Relaxed structures: HfTi3O8

The Ti and Hf atoms of HfTi3O8 were arranged in different patterns on the sites that they share. All patterns used one cell of 24 atoms with 8 of these sites, and the atoms and the lattice relaxed.

HfTi3O8 (Cmmm), relaxed in PBE (VASP):
{"group": "Cmmm", "cell": {"a": 6.622, "b": 6.666, "c": 6.078}, "sites": [["Hf", "2d", 0, 0, 0.5], ["O", "4i", 0, 0.3061, 0], ["O", "4j", 0, 0.3125, 0.5], ["O", "8o", 0.1991, 0, 0.2373], ["Ti", "2a", 0, 0, 0], ["Ti", "4l", 0, 0.5, 0.2449]]}

HfTi3O8 (Imm2), relaxed in PBE (VASP):
{"group": "Imm2", "cell": {"a": 6.649, "b": 6.657, "c": 12.13}, "sites": [["Hf", "2a", 0, 0, 0.7544], ["Hf", "2b", 0, 0.5, 0.6277], ["O", "4c", 0.1883, 0.5, 0.2514], ["O", "4c", 0.1939, 0.5, 0.0058], ["O", "4c", 0.198, 0.5, 0.7607], ["O", "4c", 0.1988, 0.5, 0.4945], ["O", "4d", 0, 0.1921, 0.6203], ["O", "4d", 0, 0.1926, 0.1297], ["O", "4d", 0, 0.194, 0.3773], ["O", "4d", 0, 0.1999, 0.8856], ["Ti", "2a", 0, 0, 0.0058], ["Ti", "2a", 0, 0, 0.2541], ["Ti", "2a", 0, 0, 0.498], ["Ti", "2b", 0, 0.5, 0.1269], ["Ti", "2b", 0, 0.5, 0.376], ["Ti", "2b", 0, 0.5, 0.8835]]}

HfTi3O8 (Immm), relaxed in PBE (VASP):
{"group": "Immm", "cell": {"a": 6.629, "b": 6.669, "c": 12.144}, "sites": [["Hf", "4j", 0, 0.5, 0.3709], ["O", "4e", 0.2043, 0.5, 0.5], ["O", "4f", 0.1937, 0.5, 0], ["O", "8l", 0, 0.1887, 0.3764], ["O", "8l", 0, 0.1928, 0.1264], ["O", "8m", 0.1995, 0.5, 0.2402], ["Ti", "2a", 0, 0, 0], ["Ti", "2c", 0, 0, 0.5], ["Ti", "4i", 0, 0, 0.2498], ["Ti", "4j", 0, 0.5, 0.1211]]}
